Relaxed structures: SnGeSi6

In SnGeSi6, one Ge atom in 4 was replaced by C, P or In. All runs used one cell of 32 atoms, in which the atoms and the lattice relaxed.

SnGeSi6 (Pmm2), relaxed in r2SCAN (our DFT code):
{"group": "Pmm2", "cell": {"a": 3.957, "b": 3.961, "c": 11.253}, "sites": [["Ge", "1a", 0, 0, 0.2444], ["Si", "1a", 0, 0, 0.7686], ["Si", "1b", 0, 0.5, 0.3672], ["Si", "1b", 0, 0.5, 0.8851], ["Si", "1c", 0.5, 0, 0.1215], ["Si", "1d", 0.5, 0.5, 0.0038], ["Si", "1d", 0.5, 0.5, 0.4834], ["Sn", "1c", 0.5, 0, 0.6259]]}

SnGeSi6 (Pmm2), relaxed in PBEsol (our DFT code):
{"group": "Pmm2", "cell": {"a": 3.949, "b": 3.955, "c": 11.219}, "sites": [["Ge", "1a", 0, 0, 0.2443], ["Si", "1a", 0, 0, 0.7688], ["Si", "1b", 0, 0.5, 0.3673], ["Si", "1b", 0, 0.5, 0.8852], ["Si", "1c", 0.5, 0, 0.1212], ["Si", "1d", 0.5, 0.5, 0.0037], ["Si", "1d", 0.5, 0.5, 0.4835], ["Sn", "1c", 0.5, 0, 0.626]]}

SnGeSi6 (Pmm2), relaxed in BEEF-vdW (VASP):
{"group": "Pmm2", "cell": {"a": 3.984, "b": 3.987, "c": 11.343}, "sites": [["Ge", "1b", 0, 0.5, 0.2439], ["Si", "1a", 0, 0, 0.3676], ["Si", "1a", 0, 0, 0.8856], ["Si", "1b", 0, 0.5, 0.7698], ["Si", "1c", 0.5, 0, 0.0035], ["Si", "1c", 0.5, 0, 0.4831], ["Si", "1d", 0.5, 0.5, 0.1203], ["Sn", "1d", 0.5, 0.5, 0.6264]]}

SnGeSi6 (Pmm2), relaxed in r2SCAN+rVV10 (our DFT code):
{"group": "Pmm2", "cell": {"a": 3.949, "b": 3.953, "c": 11.228}, "sites": [["Ge", "1a", 0, 0, 0.2444], ["Si", "1a", 0, 0, 0.7686], ["Si", "1b", 0, 0.5, 0.3672], ["Si", "1b", 0, 0.5, 0.8851], ["Si", "1c", 0.5, 0, 0.1215], ["Si", "1d", 0.5, 0.5, 0.0038], ["Si", "1d", 0.5, 0.5, 0.4834], ["Sn", "1c", 0.5, 0, 0.6259]]}

SnGeSi6 (Pmm2), relaxed in HISS (our DFT code):
{"group": "Pmm2", "cell": {"a": 3.939, "b": 3.94, "c": 11.202}, "sites": [["Ge", "1a", 0, 0, 0.7555], ["Si", "1a", 0, 0, 0.2322], ["Si", "1b", 0, 0.5, 0.8783], ["Si", "1c", 0.5, 0, 0.1152], ["Si", "1c", 0.5, 0, 0.6325], ["Si", "1d", 0.5, 0.5, 0.516], ["Si", "1d", 0.5, 0.5, 0.9964], ["Sn", "1b", 0, 0.5, 0.3741]]}

SnGeSi6 (Pmm2), relaxed in LDA (CP2K):
{"group": "Pmm2", "cell": {"a": 3.913, "b": 3.918, "c": 11.095}, "sites": [["Ge", "1a", 0, 0, 0.2447], ["Si", "1a", 0, 0, 0.7674], ["Si", "1b", 0, 0.5, 0.3676], ["Si", "1b", 0, 0.5, 0.8845], ["Si", "1c", 0.5, 0, 0.1217], ["Si", "1d", 0.5, 0.5, 0.0036], ["Si", "1d", 0.5, 0.5, 0.4846], ["Sn", "1c", 0.5, 0, 0.6259]]}

C substituting for Ge in SnGeSi6 (Pmm2), 1 in 4, relaxed in r2SCAN (our DFT code):
{"group": "Fmm2", "cell": {"a": 7.82, "b": 15.616, "c": 22.187}, "sites": [["C", "4a", 0, 0, 0.8783], ["Ge", "4a", 0, 0, 0.3774], ["Ge", "8c", 0, 0.2443, 0.8779], ["Si", "4a", 0, 0, 0.1157], ["Si", "4a", 0, 0, 0.6161], ["Si", "8b", 0.25, 0.25, 0.0541], ["Si", "8b", 0.25, 0.25, 0.3165], ["Si", "8c", 0, 0.1062, 0.93], ["Si", "8c", 0, 0.1267, 0.439], ["Si", "8c", 0, 0.2486, 0.115], ["Si", "8d", 0.2141, 0, 0.8256], ["Si", "8d", 0.2488, 0, 0.5574], ["Si", "16e", 0.2429, 0.122, 0.7618], ["Si", "16e", 0.2452, 0.1217, 0.9948], ["Sn", "8c", 0, 0.1216, 0.1907], ["Sn", "8c", 0, 0.1263, 0.6868]]}

C substituting for Ge in SnGeSi6 (Pmm2), 1 in 4, relaxed in PBEsol (our DFT code):
{"group": "Fmm2", "cell": {"a": 7.81, "b": 15.575, "c": 22.088}, "sites": [["C", "4a", 0, 0, 0.8785], ["Ge", "4a", 0, 0, 0.3766], ["Ge", "8c", 0, 0.2441, 0.8783], ["Si", "4a", 0, 0, 0.1156], ["Si", "4a", 0, 0, 0.616], ["Si", "8b", 0.25, 0.25, 0.0537], ["Si", "8b", 0.25, 0.25, 0.3166], ["Si", "8c", 0, 0.1056, 0.9298], ["Si", "8c", 0, 0.1265, 0.439], ["Si", "8c", 0, 0.2483, 0.1147], ["Si", "8d", 0.2123, 0, 0.8263], ["Si", "8d", 0.2488, 0, 0.5573], ["Si", "16e", 0.2423, 0.1216, 0.7622], ["Si", "16e", 0.2447, 0.1216, 0.9944], ["Sn", "8c", 0, 0.1214, 0.191], ["Sn", "8c", 0, 0.1266, 0.6867]]}

C substituting for Ge in SnGeSi6 (Pmm2), 1 in 4, relaxed in BEEF-vdW (VASP):
{"group": "Fmm2", "cell": {"a": 7.87, "b": 15.716, "c": 22.351}, "sites": [["C", "4a", 0, 0, 0.1214], ["Ge", "4a", 0, 0, 0.6224], ["Ge", "8c", 0, 0.2444, 0.1219], ["Si", "4a", 0, 0, 0.3845], ["Si", "4a", 0, 0, 0.8848], ["Si", "8b", 0.25, 0.25, 0.1836], ["Si", "8b", 0.25, 0.25, 0.4462], ["Si", "8c", 0, 0.106, 0.0696], ["Si", "8c", 0, 0.1267, 0.5604], ["Si", "8c", 0, 0.2486, 0.8856], ["Si", "8d", 0.2134, 0, 0.1744], ["Si", "8d", 0.2489, 0, 0.4428], ["Si", "16e", 0.2424, 0.122, 0.2379], ["Si", "16e", 0.2452, 0.1216, 0.0051], ["Sn", "8c", 0, 0.1215, 0.8094], ["Sn", "8c", 0, 0.1264, 0.3135]]}

C substituting for Ge in SnGeSi6 (Pmm2), 1 in 4, relaxed in r2SCAN+rVV10 (our DFT code):
{"group": "Fmm2", "cell": {"a": 7.803, "b": 15.584, "c": 22.139}, "sites": [["C", "4a", 0, 0, 0.1216], ["Ge", "4a", 0, 0, 0.6228], ["Ge", "8c", 0, 0.2443, 0.122], ["Si", "4a", 0, 0, 0.3839], ["Si", "4a", 0, 0, 0.8843], ["Si", "8b", 0.25, 0.25, 0.1835], ["Si", "8b", 0.25, 0.25, 0.4459], ["Si", "8c", 0, 0.1062, 0.07], ["Si", "8c", 0, 0.1267, 0.561], ["Si", "8c", 0, 0.2485, 0.885], ["Si", "8d", 0.2139, 0, 0.1744], ["Si", "8d", 0.2488, 0, 0.4425], ["Si", "16e", 0.2429, 0.122, 0.2382], ["Si", "16e", 0.2451, 0.1218, 0.0052], ["Sn", "8c", 0, 0.1216, 0.8093], ["Sn", "8c", 0, 0.1264, 0.3132]]}

C substituting for Ge in SnGeSi6 (Pmm2), 1 in 4, relaxed in HISS (our DFT code):
{"group": "Fmm2", "cell": {"a": 7.771, "b": 15.541, "c": 22.091}, "sites": [["C", "4a", 0, 0, 0.8782], ["Ge", "4a", 0, 0, 0.3776], ["Ge", "8c", 0, 0.2443, 0.8778], ["Si", "4a", 0, 0, 0.1162], ["Si", "4a", 0, 0, 0.6164], ["Si", "8b", 0.25, 0.25, 0.0543], ["Si", "8b", 0.25, 0.25, 0.3163], ["Si", "8c", 0, 0.106, 0.9298], ["Si", "8c", 0, 0.1269, 0.439], ["Si", "8c", 0, 0.2486, 0.1154], ["Si", "8d", 0.214, 0, 0.8256], ["Si", "8d", 0.2489, 0, 0.5576], ["Si", "16e", 0.2428, 0.122, 0.7615], ["Si", "16e", 0.2451, 0.1217, 0.9949], ["Sn", "8c", 0, 0.1217, 0.1906], ["Sn", "8c", 0, 0.1263, 0.6867]]}

C substituting for Ge in SnGeSi6 (Pmm2), 1 in 4, relaxed in HSE06 (our DFT code):
{"group": "Fmm2", "cell": {"a": 7.804, "b": 15.604, "c": 22.18}, "sites": [["C", "4a", 0, 0, 0.1217], ["Ge", "4a", 0, 0, 0.6226], ["Ge", "8c", 0, 0.2442, 0.1221], ["Si", "4a", 0, 0, 0.3838], ["Si", "4a", 0, 0, 0.8841], ["Si", "8b", 0.25, 0.25, 0.1837], ["Si", "8b", 0.25, 0.25, 0.4459], ["Si", "8c", 0, 0.1058, 0.0701], ["Si", "8c", 0, 0.1268, 0.5609], ["Si", "8c", 0, 0.2485, 0.8849], ["Si", "8d", 0.2134, 0, 0.1743], ["Si", "8d", 0.2489, 0, 0.4425], ["Si", "16e", 0.2425, 0.122, 0.2383], ["Si", "16e", 0.2449, 0.1217, 0.0052], ["Sn", "8c", 0, 0.1216, 0.8093], ["Sn", "8c", 0, 0.1263, 0.3134]]}

C substituting for Ge in SnGeSi6 (Pmm2), 1 in 4, relaxed in LDA (CP2K):
{"group": "Fmm2", "cell": {"a": 7.734, "b": 15.443, "c": 21.869}, "sites": [["C", "4a", 0, 0, 0.8781], ["Ge", "4a", 0, 0, 0.377], ["Ge", "8c", 0, 0.2442, 0.8778], ["Si", "4a", 0, 0, 0.1163], ["Si", "4a", 0, 0, 0.6168], ["Si", "8b", 0.25, 0.25, 0.0543], ["Si", "8b", 0.25, 0.25, 0.3163], ["Si", "8c", 0, 0.1059, 0.9298], ["Si", "8c", 0, 0.1267, 0.4389], ["Si", "8c", 0, 0.2485, 0.1157], ["Si", "8d", 0.2134, 0, 0.8255], ["Si", "8d", 0.2487, 0, 0.5578], ["Si", "16e", 0.2428, 0.1219, 0.7613], ["Si", "16e", 0.2448, 0.1217, 0.9948], ["Sn", "8c", 0, 0.1214, 0.1908], ["Sn", "8c", 0, 0.1264, 0.6868]]}

P substituting for Ge in SnGeSi6 (Pmm2), 1 in 4, relaxed in r2SCAN (our DFT code):
{"group": "Fmm2", "cell": {"a": 7.968, "b": 15.779, "c": 22.207}, "sites": [["Ge", "4a", 0, 0, 0.3786], ["Ge", "8c", 0, 0.249, 0.8776], ["P", "4a", 0, 0, 0.8772], ["Si", "4a", 0, 0, 0.1152], ["Si", "4a", 0, 0, 0.6153], ["Si", "8b", 0.25, 0.25, 0.0559], ["Si", "8b", 0.25, 0.25, 0.3169], ["Si", "8c", 0, 0.1219, 0.9382], ["Si", "8c", 0, 0.1255, 0.4398], ["Si", "8c", 0, 0.2497, 0.1146], ["Si", "8d", 0.2481, 0, 0.8188], ["Si", "8d", 0.2497, 0, 0.5577], ["Si", "16e", 0.2478, 0.1247, 0.7592], ["Si", "16e", 0.25, 0.1234, 0.497], ["Sn", "8c", 0, 0.124, 0.1881], ["Sn", "8c", 0, 0.1253, 0.6869]]}

P substituting for Ge in SnGeSi6 (Pmm2), 1 in 4, relaxed in PBEsol (our DFT code):
{"group": "Fmm2", "cell": {"a": 7.956, "b": 15.746, "c": 22.131}, "sites": [["Ge", "4a", 0, 0, 0.3788], ["Ge", "8c", 0, 0.2489, 0.8777], ["P", "4a", 0, 0, 0.8772], ["Si", "4a", 0, 0, 0.1151], ["Si", "4a", 0, 0, 0.6152], ["Si", "8b", 0.25, 0.25, 0.0557], ["Si", "8b", 0.25, 0.25, 0.317], ["Si", "8c", 0, 0.1217, 0.9383], ["Si", "8c", 0, 0.1256, 0.44], ["Si", "8c", 0, 0.2495, 0.1143], ["Si", "8d", 0.2476, 0, 0.8188], ["Si", "8d", 0.2497, 0, 0.5578], ["Si", "16e", 0.2476, 0.1247, 0.7592], ["Si", "16e", 0.2499, 0.1232, 0.997], ["Sn", "8c", 0, 0.124, 0.1882], ["Sn", "8c", 0, 0.1255, 0.6868]]}

P substituting for Ge in SnGeSi6 (Pmm2), 1 in 4, relaxed in BEEF-vdW (VASP):
{"group": "Fmm2", "cell": {"a": 8.02, "b": 15.871, "c": 22.398}, "sites": [["Ge", "4a", 0, 0, 0.6213], ["Ge", "8c", 0, 0.2489, 0.1221], ["P", "4a", 0, 0, 0.1226], ["Si", "4a", 0, 0, 0.3853], ["Si", "4a", 0, 0, 0.8853], ["Si", "8b", 0.25, 0.25, 0.1833], ["Si", "8b", 0.25, 0.25, 0.4444], ["Si", "8c", 0, 0.1213, 0.0614], ["Si", "8c", 0, 0.1255, 0.5596], ["Si", "8c", 0, 0.2497, 0.8861], ["Si", "8d", 0.2474, 0, 0.1812], ["Si", "8d", 0.2498, 0, 0.4424], ["Si", "16e", 0.2477, 0.1246, 0.2405], ["Si", "16e", 0.25, 0.1232, 0.0029], ["Sn", "8c", 0, 0.124, 0.812], ["Sn", "8c", 0, 0.1254, 0.3133]]}

P substituting for Ge in SnGeSi6 (Pmm2), 1 in 4, relaxed in r2SCAN+rVV10 (our DFT code):
{"group": "Fmm2", "cell": {"a": 7.953, "b": 15.746, "c": 22.152}, "sites": [["Ge", "4a", 0, 0, 0.3786], ["Ge", "8c", 0, 0.249, 0.8776], ["P", "4a", 0, 0, 0.8772], ["Si", "4a", 0, 0, 0.1152], ["Si", "4a", 0, 0, 0.6152], ["Si", "8b", 0.25, 0.25, 0.0559], ["Si", "8b", 0.25, 0.25, 0.3169], ["Si", "8c", 0, 0.1219, 0.9382], ["Si", "8c", 0, 0.1255, 0.4398], ["Si", "8c", 0, 0.2497, 0.1146], ["Si", "8d", 0.2479, 0, 0.8188], ["Si", "8d", 0.2497, 0, 0.5577], ["Si", "16e", 0.2478, 0.1247, 0.7593], ["Si", "16e", 0.25, 0.1233, 0.4969], ["Sn", "8c", 0, 0.124, 0.1881], ["Sn", "8c", 0, 0.1253, 0.6869]]}

P substituting for Ge in SnGeSi6 (Pmm2), 1 in 4, relaxed in HSE06 (our DFT code):
{"group": "Fmm2", "cell": {"a": 7.929, "b": 15.745, "c": 22.316}, "sites": [["Ge", "4a", 0, 0, 0.3787], ["Ge", "8c", 0, 0.2488, 0.8774], ["P", "4a", 0, 0, 0.8774], ["Si", "4a", 0, 0, 0.1155], ["Si", "4a", 0, 0, 0.6156], ["Si", "8b", 0.25, 0.25, 0.0561], ["Si", "8b", 0.25, 0.25, 0.3165], ["Si", "8c", 0, 0.1218, 0.9384], ["Si", "8c", 0, 0.1259, 0.4398], ["Si", "8c", 0, 0.2496, 0.1149], ["Si", "8d", 0.2475, 0, 0.8181], ["Si", "8d", 0.2497, 0, 0.5578], ["Si", "16e", 0.2476, 0.1248, 0.7589], ["Si", "16e", 0.2499, 0.1235, 0.4973], ["Sn", "8c", 0, 0.124, 0.1881], ["Sn", "8c", 0, 0.1254, 0.6868]]}

P substituting for Ge in SnGeSi6 (Pmm2), 1 in 4, relaxed in LDA (CP2K):
{"group": "Fmm2", "cell": {"a": 7.879, "b": 15.605, "c": 21.898}, "sites": [["Ge", "4a", 0, 0, 0.3786], ["Ge", "8c", 0, 0.249, 0.8774], ["P", "4a", 0, 0, 0.877], ["Si", "4a", 0, 0, 0.1158], ["Si", "4a", 0, 0, 0.6159], ["Si", "8b", 0.25, 0.25, 0.0561], ["Si", "8b", 0.25, 0.25, 0.3167], ["Si", "8c", 0, 0.1221, 0.9383], ["Si", "8c", 0, 0.1256, 0.4398], ["Si", "8c", 0, 0.2496, 0.1152], ["Si", "8d", 0.2484, 0, 0.8183], ["Si", "8d", 0.2497, 0, 0.558], ["Si", "16e", 0.2477, 0.1248, 0.7586], ["Si", "16e", 0.25, 0.1233, 0.4971], ["Sn", "8c", 0, 0.124, 0.1881], ["Sn", "8c", 0, 0.1254, 0.6869]]}

In substituting for Ge in SnGeSi6 (Pmm2), 1 in 4, relaxed in r2SCAN (our DFT code):
{"group": "Fmm2", "cell": {"a": 7.903, "b": 15.946, "c": 22.728}, "sites": [["Ge", "4a", 0, 0, 0.3785], ["Ge", "8c", 0, 0.2479, 0.379], ["In", "4a", 0, 0, 0.879], ["Si", "4a", 0, 0, 0.1158], ["Si", "4a", 0, 0, 0.6156], ["Si", "8b", 0.25, 0.25, 0.0582], ["Si", "8b", 0.25, 0.25, 0.3171], ["Si", "8c", 0, 0.1241, 0.4394], ["Si", "8c", 0, 0.1314, 0.942], ["Si", "8c", 0, 0.2496, 0.6155], ["Si", "8d", 0.2383, 0, 0.3117], ["Si", "8d", 0.2495, 0, 0.057], ["Si", "16e", 0.2468, 0.1259, 0.2579], ["Si", "16e", 0.2498, 0.1264, 0.4991], ["Sn", "8c", 0, 0.125, 0.6867], ["Sn", "8c", 0, 0.1266, 0.1851]]}

In substituting for Ge in SnGeSi6 (Pmm2), 1 in 4, relaxed in PBEsol (our DFT code):
{"group": "Fmm2", "cell": {"a": 7.883, "b": 15.91, "c": 22.663}, "sites": [["Ge", "4a", 0, 0, 0.3785], ["Ge", "8c", 0, 0.248, 0.379], ["In", "4a", 0, 0, 0.8788], ["Si", "4a", 0, 0, 0.1158], ["Si", "4a", 0, 0, 0.6156], ["Si", "8b", 0.25, 0.25, 0.0581], ["Si", "8b", 0.25, 0.25, 0.3171], ["Si", "8c", 0, 0.124, 0.4396], ["Si", "8c", 0, 0.1311, 0.942], ["Si", "8c", 0, 0.2495, 0.6153], ["Si", "8d", 0.2387, 0, 0.3118], ["Si", "8d", 0.2495, 0, 0.0569], ["Si", "16e", 0.2467, 0.126, 0.2579], ["Si", "16e", 0.2498, 0.1263, 0.4992], ["Sn", "8c", 0, 0.1251, 0.6867], ["Sn", "8c", 0, 0.1267, 0.185]]}

In substituting for Ge in SnGeSi6 (Pmm2), 1 in 4, relaxed in BEEF-vdW (VASP):
{"group": "Fmm2", "cell": {"a": 7.956, "b": 16.051, "c": 22.925}, "sites": [["Ge", "4a", 0, 0, 0.3786], ["Ge", "8c", 0, 0.2482, 0.3792], ["In", "4a", 0, 0, 0.8792], ["Si", "4a", 0, 0, 0.1151], ["Si", "4a", 0, 0, 0.615], ["Si", "8b", 0.25, 0.25, 0.058], ["Si", "8b", 0.25, 0.25, 0.3169], ["Si", "8c", 0, 0.1242, 0.44], ["Si", "8c", 0, 0.1313, 0.9428], ["Si", "8c", 0, 0.2496, 0.6149], ["Si", "8d", 0.2384, 0, 0.3115], ["Si", "8d", 0.2496, 0, 0.0568], ["Si", "16e", 0.2467, 0.1259, 0.2581], ["Si", "16e", 0.2498, 0.1265, 0.4993], ["Sn", "8c", 0, 0.1251, 0.6864], ["Sn", "8c", 0, 0.1266, 0.1848]]}

In substituting for Ge in SnGeSi6 (Pmm2), 1 in 4, relaxed in r2SCAN+rVV10 (our DFT code):
{"group": "Fmm2", "cell": {"a": 7.883, "b": 15.911, "c": 22.68}, "sites": [["Ge", "4a", 0, 0, 0.6215], ["Ge", "8c", 0, 0.2479, 0.621], ["In", "4a", 0, 0, 0.1211], ["Si", "4a", 0, 0, 0.3844], ["Si", "4a", 0, 0, 0.8842], ["Si", "8b", 0.25, 0.25, 0.1829], ["Si", "8b", 0.25, 0.25, 0.4418], ["Si", "8c", 0, 0.1241, 0.5606], ["Si", "8c", 0, 0.1314, 0.058], ["Si", "8c", 0, 0.2495, 0.3846], ["Si", "8d", 0.2383, 0, 0.6883], ["Si", "8d", 0.2495, 0, 0.943], ["Si", "16e", 0.2468, 0.126, 0.742], ["Si", "16e", 0.2498, 0.1264, 0.5009], ["Sn", "8c", 0, 0.125, 0.3133], ["Sn", "8c", 0, 0.1267, 0.8149]]}

In substituting for Ge in SnGeSi6 (Pmm2), 1 in 4, relaxed in HSE06 (our DFT code):
{"group": "Fmm2", "cell": {"a": 7.877, "b": 15.952, "c": 22.755}, "sites": [["Ge", "4a", 0, 0, 0.3789], ["Ge", "8c", 0, 0.248, 0.379], ["In", "4a", 0, 0, 0.8793], ["Si", "4a", 0, 0, 0.1159], ["Si", "4a", 0, 0, 0.6157], ["Si", "8b", 0.25, 0.25, 0.0583], ["Si", "8b", 0.25, 0.25, 0.3168], ["Si", "8c", 0, 0.1242, 0.4396], ["Si", "8c", 0, 0.1314, 0.9421], ["Si", "8c", 0, 0.2495, 0.6157], ["Si", "8d", 0.238, 0, 0.3111], ["Si", "8d", 0.2495, 0, 0.0569], ["Si", "16e", 0.2467, 0.126, 0.2578], ["Si", "16e", 0.2498, 0.1265, 0.4994], ["Sn", "8c", 0, 0.1249, 0.6864], ["Sn", "8c", 0, 0.1265, 0.1848]]}

In substituting for Ge in SnGeSi6 (Pmm2), 1 in 4, relaxed in LDA (CP2K):
{"group": "Fmm2", "cell": {"a": 7.813, "b": 15.768, "c": 22.415}, "sites": [["Ge", "4a", 0, 0, 0.6215], ["Ge", "8c", 0, 0.2479, 0.6212], ["In", "4a", 0, 0, 0.1212], ["Si", "4a", 0, 0, 0.3838], ["Si", "4a", 0, 0, 0.8835], ["Si", "8b", 0.25, 0.25, 0.1831], ["Si", "8b", 0.25, 0.25, 0.4416], ["Si", "8c", 0, 0.1241, 0.5607], ["Si", "8c", 0, 0.1315, 0.0581], ["Si", "8c", 0, 0.2495, 0.384], ["Si", "8d", 0.2382, 0, 0.6885], ["Si", "8d", 0.2494, 0, 0.9428], ["Si", "16e", 0.2468, 0.126, 0.7427], ["Si", "16e", 0.2497, 0.1264, 0.5007], ["Sn", "8c", 0, 0.1251, 0.3133], ["Sn", "8c", 0, 0.1268, 0.8149]]}
